Relaxed structures: SnGe3SSe3

In SnGe3SSe3, one Se atom in 12 (next to 2 Ge and 1 Sn) was replaced by As, Br or Bi. All runs used one cell of 32 atoms, in which the atoms and the lattice relaxed.

SnGe3SSe3 (Pm), relaxed in rVV10:
{"group": "Pm", "cell": {"a": 4.559, "b": 3.957, "c": 11.216, "beta": 90.56}, "sites": [["Ge", "1a", 0.1544, 0, 0.1264], ["Ge", "1a", 0.3666, 0, 0.6215], ["Ge", "1b", 0.6249, 0.5, 0.3675], ["S", "1b", 0.4992, 0.5, 0.1517], ["Se", "1a", 0.0065, 0, 0.3504], ["Se", "1a", 0.4693, 0, 0.8525], ["Se", "1b", 0.9875, 0.5, 0.6402], ["Sn", "1b", 0.8917, 0.5, 0.8897]]}

As substituting for Se (next to 2 Ge and 1 Sn) in SnGe3SSe3 (Pm), 1 in 12, relaxed in rVV10:
32
Lattice="9.0395 0 -0.1049 4.5197 -7.8809 -0.0524 -4.3943 0 -11.2303" pbc="T T T"
Sn 5.16 -5.911 -10.131
Sn 5.123 -1.976 -10.091
Sn 0.604 -1.965 -10.039
Sn 0.556 -5.911 -9.905
Se 2.542 -7.88 -9.703
Se 2.542 -3.941 -9.703
Se 7.07 -3.932 -9.701
Se 2.55 -0.008 -9.649
Se 4.689 -5.911 -7.292
As 9.308 -5.911 -7.215
Se 4.714 -2.001 -7.249
Se 0.195 -1.939 -7.197
Ge 7.592 -7.871 -7.096
Ge 2.938 -7.846 -7.129
Ge 2.938 -3.976 -7.129
Ge 7.592 -3.95 -7.096
Ge 10.702 -5.911 -4.303
Ge 6.215 -5.911 -4.228
Ge 6.224 -1.988 -4.197
Se 8.989 -3.927 -4.064
Ge 1.704 -1.952 -4.144
Se 4.464 -7.872 -4.01
Se 4.464 -3.95 -4.01
Se 4.469 -0.014 -4.011
S 6.759 -5.911 -1.802
S 11.283 -5.911 -1.827
S 6.762 -1.974 -1.772
S 2.242 -1.966 -1.719
Ge 12.869 -7.855 -1.569
Ge 8.334 -7.874 -1.536
Ge 3.83 -3.966 -1.465
Ge 8.334 -3.947 -1.536

Br substituting for Se (next to 2 Ge and 1 Sn) in SnGe3SSe3 (Pm), 1 in 12, relaxed in rVV10:
32
Lattice="8.9427 0 -0.0316 4.4713 -7.9179 -0.0158 -4.435 0 -11.3766" pbc="T T T"
Sn 0.6 -5.938 -10.443
Sn 0.484 -1.969 -10.167
Sn 4.956 -1.99 -10.183
Sn 4.967 -5.938 -10.132
Se 2.427 -7.908 -9.671
Se 2.427 -3.969 -9.671
Se 6.957 -3.957 -9.692
Se 2.486 -0.002 -9.676
Se 4.64 -5.938 -7.295
Br 8.998 -5.938 -7.268
Se 4.589 -2.032 -7.316
Se 0.117 -1.927 -7.3
Ge 2.865 -7.872 -7.056
Ge 2.865 -4.004 -7.056
Ge 7.169 -3.773 -7.129
Ge 2.698 -0.186 -7.113
Ge 6.184 -5.938 -4.167
Ge 10.653 -5.938 -4.182
Ge 1.706 -1.989 -4.178
Ge 6.177 -1.969 -4.194
Se 4.432 -7.916 -4.02
Se 4.432 -3.961 -4.02
Se 8.895 -3.958 -4.019
Se 4.424 -0.001 -4.003
S 11.144 -5.938 -1.755
S 6.701 -5.938 -1.697
S 2.211 -1.982 -1.728
S 6.682 -1.977 -1.744
Ge 3.791 -3.943 -1.499
Ge 8.305 -3.932 -1.479
Ge 3.834 -0.027 -1.463
Ge 8.262 -0.016 -1.515

Bi substituting for Se (next to 2 Ge and 1 Sn) in SnGe3SSe3 (Pm), 1 in 12, relaxed in rVV10:
32
Lattice="9.0687 0 -0.1439 4.5343 -7.9539 -0.0719 -4.3617 0 -11.3162" pbc="T T T"
Sn 0.654 -5.965 -10.15
Sn 5.239 -5.965 -10.246
Sn 0.658 -1.982 -10.165
Sn 5.192 -1.995 -10.237
Se 2.61 -3.972 -9.854
Se 7.136 -3.957 -9.816
Se -1.924 -0.005 -9.782
Se 2.602 -0.02 -9.744
Se 4.771 -5.965 -7.412
Se 4.751 -2.062 -7.363
Ge 3.018 -7.881 -7.285
Ge 3.018 -4.05 -7.285
Se 0.217 -1.914 -7.291
Bi 9.381 -5.965 -7.22
Ge 7.506 -3.778 -7.228
Ge 2.972 -0.199 -7.156
Ge 6.235 -5.965 -4.263
Ge 10.763 -5.965 -4.258
Ge 1.701 -1.966 -4.151
Ge 6.236 -2.011 -4.223
Se 9.038 -3.963 -4.084
Se 4.473 -7.934 -4.049
Se 4.473 -3.997 -4.049
Se 4.503 -0.014 -4.012
S 6.812 -5.965 -1.849
S 11.358 -5.965 -1.804
S 6.799 -2.003 -1.81
S 2.265 -1.974 -1.738
Ge 8.374 -7.95 -1.568
Ge 12.931 -7.939 -1.642
Ge 8.374 -3.981 -1.568
Ge 3.862 -3.992 -1.498
